Hf3Pd2Ni2P4 (Pm)

Hf3Pd2Ni2P4 was modelled from Zr3Pd2Ni2As4 (Pm) by replacing As by P, then replacing Zr by Hf.

We optimised the atoms and lattice with plane-wave r2SCAN in VASP, keeping the symmetry. For comparison we relaxed it with the machine-learned potential MACE-MPA-0.

Computing times, on virtual CPUs of a shared Intel Xeon server
Method | k-points | One run
r2SCAN (VASP) | 5×9×5 | not given
r2SCAN (GPAW) | 5×9×5 | 18 min on 8 CPUs
SCAN+rVV10 (VASP) | 5×9×5 | not given
mBJ (VASP) | 5×9×5 | not given
HSEsol (VASP) | 3×5×3 | not given
HSE06 (VASP) | 3×5×3 | not given
MACE-MPA-0 | n/a | under 1 s on 1 CPU
PBEsol+DMFT (w2dynamics) | 10×6×6 | not given
One run is the wall time to compute the 11-atom cell from scratch, at fixed geometry with those k-points, plus any analysis of its bands, orbitals and charges, which differs between methods. DMFT's k-points and times are for primitive cells, which can have fewer atoms, and one run covers its bands and all the iterations of its loop.

The properties listed below are for a state with no moment on Ni. The formation energy's elemental references include orthorhombic P.

The crystal is monoclinic (Pm). Its primitive cell in POSCAR format:
Hf3Pd2Ni2P4
1.0
6.391 0 -0.0058
0 3.7264 0
-0.1439 0 7.1361
Ni P Hf Pd
2 4 3 2
Direct
0.608 0 0.7678
0.3479 0.5 0.8814
0.725 0 0.4676
0.2395 0 0.7148
0.7135 0.5 0.924
0.2212 0.5 0.1821
0.9995 0 0.9868
0.5062 0 0.1368
0.4467 0.5 0.5147
0.1194 0 0.3948
0.8205 0.5 0.264

At 0 K, MACE-MPA-0 finds no imaginary vibration in a supercell of 44 atoms.

Property | Method and value
Formation energy (eV/atom) | r2SCAN gives −1.031, MACE-MPA-0 gives −0.955
Volume per atom (Å³) | r2SCAN gives 15.45, MACE-MPA-0 gives 15.57
Bulk modulus (GPa) | MACE-MPA-0 gives 139

It has no band gap in r2SCAN. Dynamical mean-field theory (PBEsol+DMFT in w2dynamics; U = 8.5 eV and J = 0.93 eV on Ni d; U = 5.1 eV and J = 0.7 eV on Pd d; a static U of 2 eV on P p) describes the paramagnet at 600 K. Such results depend on U and J, and some true Mott insulators stay metals. The paramagnet is a Fermi liquid. It has a mass enhancement of 1.1 and no large unscreened d moment.